Relaxed structures: TiNb2N3

The Ti and Nb atoms of TiNb2N3 were arranged in different patterns on the sites that they share. All patterns used one cell of 12 atoms with 6 of these sites, and the atoms and the lattice relaxed.

TiNb2N3 (C2/m), Immm order, relaxed in PBE:
{"group": "C2/m", "cell": {"a": 5.331, "b": 9.328, "c": 3.068, "beta": 125.07}, "sites": [["N", "2d", 0, 0.5, 0.5], ["N", "4h", 0, 0.1559, 0.5], ["Nb", "4g", 0, 0.3272, 0], ["Ti", "2a", 0, 0, 0]]}
